Relaxed structures: Ti3Se4

The amount of Ga in Ti3Se4 was varied, by putting it in place of one Ti atom in cells of 42, 28 and 14 atoms. In each cell the atoms and the lattice relaxed.

Ti3Se4 (P63/m), relaxed in HISS:
{"group": "P6_3/m", "cell": {"a": 9.765, "c": 3.561}, "sites": [["Se", "2c", "1/3", "2/3", 0.25], ["Se", "6h", 0.0466, 0.3502, 0.75], ["Ti", "6h", 0.1339, 0.6429, 0.75]]}

Ga substituting for Ti in Ti3Se4 (P63/m), 5.56% Ga, relaxed in r2SCAN:
42
Lattice="9.8808 -0.0025 0 -4.9425 8.5907 0 0 0 10.8278" pbc="T T T"
Se 6.381 0.45 0.902
Ga 3.828 0.868 0.902
Se 1.913 2.637 0.902
Ti 6.844 3.166 0.902
Ti 3.811 4.404 0.902
Se 6.195 5.605 0.902
Se 0.034 5.753 0.902
Se 4.929 2.858 2.719
Se -1.246 3.012 2.689
Ti 1.141 4.217 2.735
Ti -1.86 5.493 2.683
Se 3.002 5.992 2.716
Ti 0.781 7.419 2.808
Se -1.72 8.152 2.863
Se 6.671 0.42 4.53
Se 1.999 2.622 4.537
Ti 6.825 3.081 4.497
Ti 3.855 4.396 4.525
Se 6.227 5.564 4.51
Se -0.001 5.703 4.525
Ti 4.22 1.165 4.61
Se 4.989 2.909 6.316
Se -1.253 3.034 6.316
Ti 1.132 4.21 6.316
Ti -1.863 5.52 6.316
Se 2.977 5.992 6.316
Ti 0.77 7.457 6.316
Se -1.697 8.163 6.316
Ti 4.22 1.165 8.022
Se 6.671 0.42 8.102
Se 1.999 2.622 8.095
Ti 6.825 3.081 8.135
Ti 3.855 4.396 8.108
Se 6.227 5.564 8.123
Se -0.001 5.703 8.108
Ti 0.781 7.419 9.824
Se -1.72 8.152 9.769
Se 4.929 2.858 9.914
Se -1.246 3.012 9.944
Ti 1.141 4.217 9.897
Ti -1.86 5.493 9.95
Se 3.002 5.992 9.917

Ga substituting for Ti in Ti3Se4 (P63/m), 5.56% Ga, relaxed in PBEsol:
42
Lattice="9.7741 -0.0095 0 -4.8952 8.5059 0 0 0 10.5873" pbc="T T T"
Se 6.369 0.474 0.882
Ga 3.811 0.839 0.882
Se 1.888 2.57 0.882
Ti 6.777 3.135 0.882
Ti 3.743 4.359 0.882
Se 6.088 5.548 0.882
Se 0.036 5.698 0.882
Se 4.868 2.812 2.645
Se -1.192 2.975 2.629
Ti -1.848 5.425 2.623
Ti 1.148 4.175 2.674
Se 2.956 5.972 2.654
Ti 0.752 7.368 2.741
Se -1.745 8.038 2.822
Se 6.624 0.443 4.429
Se 1.982 2.552 4.436
Ti 6.76 3.063 4.389
Ti 3.785 4.348 4.416
Se 6.117 5.514 4.406
Se -0.003 5.642 4.426
Ti 4.18 1.131 4.515
Se 4.934 2.883 6.176
Se -1.209 2.99 6.176
Ti 1.142 4.166 6.176
Ti -1.861 5.442 6.176
Se 2.937 5.966 6.176
Ti 0.748 7.396 6.176
Se -1.713 8.046 6.176
Ti 4.18 1.131 7.837
Se 6.624 0.443 7.923
Se 1.982 2.552 7.916
Ti 3.785 4.348 7.936
Se 6.117 5.514 7.946
Se -0.003 5.642 7.926
Ti 6.76 3.063 7.963
Se -1.745 8.038 9.53
Ti 0.752 7.368 9.611
Se 4.868 2.812 9.707
Se -1.192 2.975 9.723
Ti 1.148 4.175 9.678
Ti -1.848 5.425 9.729
Se 2.956 5.972 9.698

Ga substituting for Ti in Ti3Se4 (P63/m), 5.56% Ga, relaxed in HSE06:
42
Lattice="9.8044 0.0031 0 -4.8994 8.5164 0 0 0 10.7226" pbc="T T T"
Se 6.337 0.462 0.894
Ga 3.796 0.835 0.894
Se 1.893 2.571 0.894
Ti 6.815 3.171 0.894
Ti 3.723 4.373 0.894
Se 6.129 5.573 0.894
Se 0.039 5.708 0.894
Se 4.888 2.836 2.683
Se -1.215 2.968 2.657
Ti 1.154 4.198 2.702
Ti -1.849 5.424 2.657
Se 3 5.971 2.693
Ti 0.778 7.354 2.794
Se -1.721 8.077 2.85
Se 6.638 0.425 4.489
Se 1.983 2.588 4.495
Ti 6.767 3.066 4.453
Ti 3.825 4.353 4.495
Se 6.171 5.534 4.468
Se -0.001 5.649 4.477
Ti 4.201 1.166 4.578
Se 4.961 2.896 6.255
Se -1.231 2.993 6.255
Ti 1.127 4.185 6.255
Ti -1.83 5.47 6.255
Se 2.954 5.964 6.255
Ti 0.753 7.396 6.255
Se -1.698 8.093 6.255
Ti 4.201 1.166 7.932
Se 6.638 0.425 8.021
Se 1.983 2.588 8.014
Ti 3.825 4.353 8.015
Se 6.171 5.534 8.042
Se -0.001 5.649 8.033
Ti 6.767 3.066 8.057
Ti 0.778 7.354 9.716
Se -1.721 8.077 9.66
Se 4.888 2.836 9.827
Ti 1.154 4.198 9.808
Se 3 5.971 9.816
Se -1.215 2.968 9.853
Ti -1.849 5.424 9.853

Ga substituting for Ti in Ti3Se4 (P63/m), 8.33% Ga, relaxed in r2SCAN:
28
Lattice="0 0 7.2842 9.8532 0.0114 0 -4.9163 8.5871 0" pbc="T T T"
Se 6.346 0.447 0.911
Ga 3.833 0.85 0.911
Se 1.958 2.678 0.911
Ti 6.842 3.179 0.911
Ti 3.84 4.444 0.911
Se 6.19 5.628 0.911
Se 0.06 5.768 0.911
Se 4.948 2.888 2.732
Se -1.23 3.007 2.714
Ti -1.831 5.486 2.675
Se 3.007 6.003 2.749
Ti 1.14 4.231 2.756
Ti 0.782 7.414 2.866
Se -1.718 8.149 2.866
Se 6.67 0.439 4.553
Ti 4.227 1.201 4.553
Se 2.011 2.646 4.553
Ti 6.812 3.091 4.553
Ti 3.894 4.404 4.553
Se 6.256 5.569 4.553
Se -0.018 5.679 4.553
Ti 0.782 7.414 6.24
Se -1.718 8.149 6.239
Ti 1.14 4.231 6.349
Se 4.948 2.888 6.373
Se -1.23 3.007 6.392
Ti -1.831 5.486 6.43
Se 3.007 6.003 6.356

Ga substituting for Ti in Ti3Se4 (P63/m), 8.33% Ga, relaxed in PBEsol:
28
Lattice="0 0 7.115 9.7524 -0.0046 0 -4.8799 8.5088 0" pbc="T T T"
Se 6.348 0.473 0.889
Ga 3.822 0.846 0.889
Se 1.914 2.594 0.889
Ti 6.778 3.145 0.889
Ti 3.754 4.391 0.889
Se 6.08 5.563 0.889
Se 0.055 5.705 0.889
Ti -1.831 5.42 2.614
Se 4.887 2.844 2.657
Se -1.184 2.972 2.654
Ti 1.153 4.185 2.685
Se 2.962 5.982 2.686
Ti 0.753 7.364 2.776
Se -1.744 8.033 2.809
Se 6.616 0.454 4.447
Ti 4.18 1.157 4.447
Se 1.987 2.569 4.447
Ti 6.749 3.073 4.447
Ti 3.812 4.35 4.447
Se 6.144 5.517 4.447
Se -0.018 5.621 4.447
Ti 0.753 7.364 6.118
Se -1.744 8.033 6.085
Se 4.887 2.844 6.237
Se -1.184 2.972 6.239
Ti 1.153 4.185 6.209
Se 2.962 5.982 6.208
Ti -1.831 5.42 6.28

Ga substituting for Ti in Ti3Se4 (P63/m), 8.33% Ga, relaxed in HSE06:
28
Lattice="0 0 7.2627 9.7277 0.0879 0 -4.787 8.5119 0" pbc="T T T"
Se 6.207 0.483 0.908
Ga 3.736 0.76 0.908
Se 2.057 2.715 0.908
Ti 6.771 3.215 0.908
Ti 3.859 4.482 0.908
Se 6.198 5.661 0.908
Se 0.095 5.78 0.908
Se 4.914 2.908 2.724
Se -1.169 2.966 2.696
Ti -1.744 5.433 2.743
Se 3.026 6.012 2.746
Ti 1.144 4.251 2.763
Ti 0.8 7.389 2.922
Se -1.699 8.105 2.892
Se 6.628 0.491 4.539
Ti 4.208 1.225 4.539
Se 2.02 2.666 4.539
Ti 6.722 3.129 4.539
Ti 3.915 4.41 4.539
Se 0.023 5.648 4.539
Se 6.189 5.603 4.539
Ti 0.8 7.389 6.157
Se -1.699 8.105 6.186
Ti 1.144 4.251 6.316
Ti -1.744 5.433 6.335
Se 3.026 6.012 6.333
Se 4.914 2.908 6.354
Se -1.169 2.966 6.382

Ga substituting for Ti in Ti3Se4 (P63/m), 8.33% Ga, relaxed in HISS:
28
Lattice="0 0 7.455 9.5267 0.3299 0 -4.4757 8.4583 0" pbc="T T T"
Se 6.015 0.634 0.932
Ga 3.532 0.747 0.932
Se 2.12 2.827 0.932
Ti 6.597 3.381 0.932
Ti 4.033 4.542 0.932
Se 0.277 5.923 0.932
Se 6.228 5.866 0.932
Ti -1.461 5.455 2.732
Se -1.097 2.961 2.751
Se 4.894 2.978 2.817
Ti 1.096 4.33 2.79
Se 3.095 6.017 2.822
Ti 0.945 7.61 3.041
Se -1.586 8.166 2.966
Se 6.652 0.61 4.659
Ti 4.224 1.158 4.659
Se 2.076 2.871 4.659
Ti 6.609 3.309 4.659
Ti 4.096 4.537 4.659
Se 0.184 5.784 4.659
Se 6.299 5.814 4.659
Ti 0.945 7.61 6.278
Se -1.586 8.166 6.353
Se 4.894 2.978 6.502
Ti 1.096 4.33 6.528
Se 3.095 6.017 6.497
Se -1.097 2.961 6.567
Ti -1.461 5.455 6.587

Ga substituting for Ti in Ti3Se4 (P63/m), 16.7% Ga, relaxed in r2SCAN:
14
Lattice="0 0 3.6255 9.7963 -0.1298 0 -5.0058 9.3275 0" pbc="T T T"
Se 6.416 0.308 0.906
Ga 3.859 0.902 0.906
Se 1.899 3.109 0.906
Ti 6.631 3.415 0.906
Ti 3.844 4.754 0.906
Se 6.166 5.898 0.906
Se 0.004 6.182 0.906
Se 4.817 3.094 2.719
Se -1.338 3.38 2.719
Ti 1.008 4.629 2.719
Ti -1.841 5.877 2.719
Se 2.96 6.359 2.719
Ti 0.775 7.95 2.719
Se -1.667 8.527 2.719

Ga substituting for Ti in Ti3Se4 (P63/m), 16.7% Ga, relaxed in PBEsol:
14
Lattice="0 0 3.5342 9.744 -0.202 0 -5.0513 9.0679 0" pbc="T T T"
Se 6.393 0.35 0.884
Ga 3.855 0.9 0.884
Se 1.893 2.88 0.884
Ti 6.606 3.183 0.884
Ti 3.711 4.614 0.884
Se 6.057 5.654 0.884
Se -0.045 5.953 0.884
Se 4.73 2.963 2.651
Se -1.303 3.216 2.651
Ti 1.038 4.449 2.651
Ti -1.9 5.665 2.651
Se 2.889 6.242 2.651
Ti 0.687 7.705 2.651
Se -1.763 8.286 2.651
